Relaxed structures: CoNiZn2

In CoNiZn2, every Zn atom was replaced by Al, Ga or Cd. Each began in the structure of CoNiZn2, and the atoms and the lattice relaxed within its symmetry.

CoNiZn2 (P4/mmm), relaxed in optB88-vdW (VASP):
{"group": "P4/mmm", "cell": {"a": 4.024, "c": 2.938}, "sites": [["Co", "1a", 0, 0, 0], ["Ni", "1c", 0.5, 0.5, 0], ["Zn", "2e", 0, 0.5, 0.5]]}

CoNiZn2 (P4/mmm), relaxed in OFR2 (VASP):
{"group": "P4/mmm", "cell": {"a": 3.961, "c": 2.892}, "sites": [["Co", "1a", 0, 0, 0], ["Ni", "1c", 0.5, 0.5, 0], ["Zn", "2e", 0, 0.5, 0.5]]}

CoNiZn2 (P4/mmm), relaxed in LDA (CP2K):
{"group": "P4/mmm", "cell": {"a": 3.945, "c": 2.839}, "sites": [["Co", "1a", 0, 0, 0], ["Ni", "1c", 0.5, 0.5, 0], ["Zn", "2e", 0, 0.5, 0.5]]}

CoNiAl2 (P4/mmm), spin-polarized, relaxed in r2SCAN (our DFT code):
{"group": "P4/mmm", "cell": {"a": 4.012, "c": 2.897}, "sites": [["Al", "2e", 0, 0.5, 0.5], ["Co", "1a", 0, 0, 0], ["Ni", "1c", 0.5, 0.5, 0]]}

CoNiAl2 (P4/mmm), spin-polarized, relaxed in OFR2 (VASP):
{"group": "P4/mmm", "cell": {"a": 3.992, "c": 2.892}, "sites": [["Al", "2e", 0, 0.5, 0.5], ["Co", "1a", 0, 0, 0], ["Ni", "1c", 0.5, 0.5, 0]]}

CoNiAl2 (P4/mmm), spin-polarized, relaxed in HSE06 (our DFT code):
{"group": "P4/mmm", "cell": {"a": 4.058, "c": 2.888}, "sites": [["Al", "2e", 0, 0.5, 0.5], ["Co", "1a", 0, 0, 0], ["Ni", "1c", 0.5, 0.5, 0]]}

CoNiAl2 (P4/mmm), spin-polarized, relaxed in LDA (CP2K):
{"group": "P4/mmm", "cell": {"a": 3.99, "c": 2.782}, "sites": [["Al", "2e", 0, 0.5, 0.5], ["Co", "1a", 0, 0, 0], ["Ni", "1c", 0.5, 0.5, 0]]}

CoNiGa2 (P4/mmm), spin-polarized, relaxed in r2SCAN (our DFT code):
{"group": "P4/mmm", "cell": {"a": 4.019, "c": 2.941}, "sites": [["Co", "1a", 0, 0, 0], ["Ga", "2e", 0, 0.5, 0.5], ["Ni", "1c", 0.5, 0.5, 0]]}

CoNiGa2 (P4/mmm), spin-polarized, relaxed in PBEsol (our DFT code):
{"group": "P4/mmm", "cell": {"a": 4.042, "c": 2.863}, "sites": [["Co", "1a", 0, 0, 0], ["Ga", "2e", 0, 0.5, 0.5], ["Ni", "1c", 0.5, 0.5, 0]]}

CoNiGa2 (P4/mmm), spin-polarized, relaxed in OFR2 (VASP):
{"group": "P4/mmm", "cell": {"a": 3.995, "c": 2.919}, "sites": [["Co", "1a", 0, 0, 0], ["Ga", "2e", 0, 0.5, 0.5], ["Ni", "1c", 0.5, 0.5, 0]]}

CoNiGa2 (P4/mmm), spin-polarized, relaxed in HSE06 (our DFT code):
{"group": "P4/mmm", "cell": {"a": 4.088, "c": 2.932}, "sites": [["Co", "1a", 0, 0, 0], ["Ga", "2e", 0, 0.5, 0.5], ["Ni", "1c", 0.5, 0.5, 0]]}

CoNiGa2 (P4/mmm), spin-polarized, relaxed in LDA (CP2K):
{"group": "P4/mmm", "cell": {"a": 4.02, "c": 2.824}, "sites": [["Co", "1a", 0, 0, 0], ["Ga", "2e", 0, 0.5, 0.5], ["Ni", "1c", 0.5, 0.5, 0]]}

CoNiCd2 (P4/mmm), unstable to distortion according to a learned potential, relaxed in PBEsol (our DFT code):
{"group": "P4/mmm", "cell": {"a": 4.299, "c": 3.083}, "sites": [["Cd", "2e", 0, 0.5, 0.5], ["Co", "1a", 0, 0, 0], ["Ni", "1c", 0.5, 0.5, 0]]}

CoNiCd2 (P4/mmm), unstable to distortion according to a learned potential, relaxed in optB88-vdW (VASP):
{"group": "P4/mmm", "cell": {"a": 4.365, "c": 3.158}, "sites": [["Cd", "2e", 0, 0.5, 0.5], ["Co", "1a", 0, 0, 0], ["Ni", "1c", 0.5, 0.5, 0]]}

CoNiCd2 (P4/mmm), unstable to distortion according to a learned potential, relaxed in OFR2 (VASP):
{"group": "P4/mmm", "cell": {"a": 4.295, "c": 3.108}, "sites": [["Cd", "2e", 0, 0.5, 0.5], ["Co", "1a", 0, 0, 0], ["Ni", "1c", 0.5, 0.5, 0]]}

CoNiCd2 (P4/mmm), unstable to distortion according to a learned potential, relaxed in HSE06 (our DFT code):
{"group": "P4/mmm", "cell": {"a": 4.306, "c": 3.168}, "sites": [["Cd", "2e", 0, 0.5, 0.5], ["Co", "1a", 0, 0, 0], ["Ni", "1c", 0.5, 0.5, 0]]}

CoNiCd2 (P4/mmm), unstable to distortion according to a learned potential, relaxed in LDA (CP2K):
{"group": "P4/mmm", "cell": {"a": 4.283, "c": 3.057}, "sites": [["Cd", "2e", 0, 0.5, 0.5], ["Co", "1a", 0, 0, 0], ["Ni", "1c", 0.5, 0.5, 0]]}

CoNiAl2 (P4/mmm), held on the lattice of CoNiZn2, spin-polarized, relaxed in r2SCAN (our DFT code):
{"group": "P4/mmm", "cell": {"a": 3.975, "c": 2.895}, "sites": [["Al", "2e", 0, 0.5, 0.5], ["Co", "1a", 0, 0, 0], ["Ni", "1c", 0.5, 0.5, 0]]}

CoNiAl2 (P4/mmm), held on the lattice of CoNiZn2, spin-polarized, relaxed in PBEsol (our DFT code):
{"group": "P4/mmm", "cell": {"a": 3.973, "c": 2.875}, "sites": [["Al", "2e", 0, 0.5, 0.5], ["Co", "1a", 0, 0, 0], ["Ni", "1c", 0.5, 0.5, 0]]}

CoNiAl2 (P4/mmm), held on the lattice of CoNiZn2, spin-polarized, relaxed in OFR2 (VASP):
{"group": "P4/mmm", "cell": {"a": 3.961, "c": 2.892}, "sites": [["Al", "2e", 0, 0.5, 0.5], ["Co", "1a", 0, 0, 0], ["Ni", "1c", 0.5, 0.5, 0]]}

CoNiAl2 (P4/mmm), held on the lattice of CoNiZn2, spin-polarized, relaxed in HSE06 (our DFT code):
{"group": "P4/mmm", "cell": {"a": 3.985, "c": 2.931}, "sites": [["Al", "2e", 0, 0.5, 0.5], ["Co", "1a", 0, 0, 0], ["Ni", "1c", 0.5, 0.5, 0]]}

CoNiAl2 (P4/mmm), held on the lattice of CoNiZn2, spin-polarized, relaxed in LDA (CP2K):
{"group": "P4/mmm", "cell": {"a": 3.945, "c": 2.839}, "sites": [["Al", "2e", 0, 0.5, 0.5], ["Co", "1a", 0, 0, 0], ["Ni", "1c", 0.5, 0.5, 0]]}
